Relaxed structures: Co2Pd2Ni5

In Co2Pd2Ni5, a fraction x of the Co atoms was replaced by Fe. Every composition used one cell of 9 atoms with 2 of these sites, and the atoms and the lattice relaxed.

Co2Pd2Ni5 (C2/m), spin-polarized, relaxed in r2SCAN:
{"group": "C2/m", "cell": {"a": 10.915, "b": 3.578, "c": 5.657, "beta": 108.47}, "sites": [["Co", "4i", 0.2248, 0, 0.3325], ["Ni", "2a", 0, 0, 0], ["Ni", "4i", 0.1197, 0, 0.6753], ["Ni", "4i", 0.1718, 0.5, 0.9985], ["Pd", "4i", 0.0571, 0.5, 0.3276]]}

Co2Pd2Ni5 (C2/m), spin-polarized, relaxed in r2SCAN+rVV10:
{"group": "C2/m", "cell": {"a": 10.87, "b": 3.563, "c": 5.641, "beta": 108.46}, "sites": [["Co", "4i", 0.2249, 0, 0.3325], ["Ni", "2a", 0, 0, 0], ["Ni", "4i", 0.1195, 0, 0.6752], ["Ni", "4i", 0.1718, 0.5, 0.9985], ["Pd", "4i", 0.057, 0.5, 0.3276]]}

FeCoPd2Ni5 (Cm), spin-polarized, relaxed in PBEsol:
{"group": "Cm", "cell": {"a": 10.798, "b": 3.558, "c": 5.685, "beta": 108.33}, "sites": [["Co", "2a", 0.276, 0.5, 0.6754], ["Fe", "2a", 0.2246, 0, 0.3274], ["Ni", "2a", 0.12, 0, 0.6743], ["Ni", "2a", 0.1708, 0.5, 0.9975], ["Ni", "2a", 0.3289, 0, 0.0009], ["Ni", "2a", 0.38, 0.5, 0.3251], ["Ni", "2a", 0.4993, 0.5, 0.999], ["Pd", "2a", 0.0578, 0.5, 0.3287], ["Pd", "2a", 0.4426, 0, 0.6716]]}

FeCoPd2Ni5 (Cm), spin-polarized, relaxed in r2SCAN+rVV10:
{"group": "Cm", "cell": {"a": 10.898, "b": 3.554, "c": 5.702, "beta": 108.31}, "sites": [["Co", "2a", 0.2231, 0, 0.3236], ["Fe", "2a", 0.2755, 0.5, 0.6712], ["Ni", "2a", 0.1203, 0, 0.6773], ["Ni", "2a", 0.1714, 0.5, 0.9996], ["Ni", "2a", 0.3303, 0, 0.0031], ["Ni", "2a", 0.3802, 0.5, 0.3247], ["Ni", "2a", 0.4997, 0.5, 0.0011], ["Pd", "2a", 0.0564, 0.5, 0.3282], ["Pd", "2a", 0.443, 0, 0.6713]]}

FeCoPd2Ni5 (Cm), spin-polarized, relaxed in HSE06:
{"group": "Cm", "cell": {"a": 10.951, "b": 3.688, "c": 5.9, "beta": 108.19}, "sites": [["Co", "2a", 0.2776, 0.5, 0.6751], ["Fe", "2a", 0.2253, 0, 0.3269], ["Ni", "2a", 0.0028, 0, 0.9985], ["Ni", "2a", 0.114, 0, 0.669], ["Ni", "2a", 0.1713, 0.5, 0.0044], ["Ni", "2a", 0.3292, 0, 0.0029], ["Ni", "2a", 0.38, 0.5, 0.3225], ["Pd", "2a", 0.0554, 0.5, 0.3269], ["Pd", "2a", 0.4443, 0, 0.674]]}

Fe2Pd2Ni5 (C2/m), spin-polarized, relaxed in r2SCAN:
{"group": "C2/m", "cell": {"a": 10.804, "b": 3.593, "c": 5.814, "beta": 108.07}, "sites": [["Fe", "4i", 0.2231, 0, 0.3123], ["Ni", "2a", 0, 0, 0], ["Ni", "4i", 0.1209, 0, 0.6724], ["Ni", "4i", 0.1699, 0.5, 0.9984], ["Pd", "4i", 0.0578, 0.5, 0.3293]]}

Fe2Pd2Ni5 (C2/m), spin-polarized, relaxed in r2SCAN+rVV10:
{"group": "C2/m", "cell": {"a": 10.769, "b": 3.579, "c": 5.791, "beta": 108.09}, "sites": [["Fe", "4i", 0.2231, 0, 0.3127], ["Ni", "2a", 0, 0, 0], ["Ni", "4i", 0.1207, 0, 0.6725], ["Ni", "4i", 0.1699, 0.5, 0.9984], ["Pd", "4i", 0.0577, 0.5, 0.3293]]}

Fe2Pd2Ni5 (C2/m), spin-polarized, relaxed in HSE06:
{"group": "C2/m", "cell": {"a": 10.599, "b": 3.787, "c": 5.93, "beta": 108.07}, "sites": [["Fe", "4i", 0.2239, 0, 0.3105], ["Ni", "2a", 0, 0, 0], ["Ni", "4i", 0.116, 0, 0.6708], ["Ni", "4i", 0.1685, 0.5, 0.9976], ["Pd", "4i", 0.0605, 0.5, 0.3305]]}
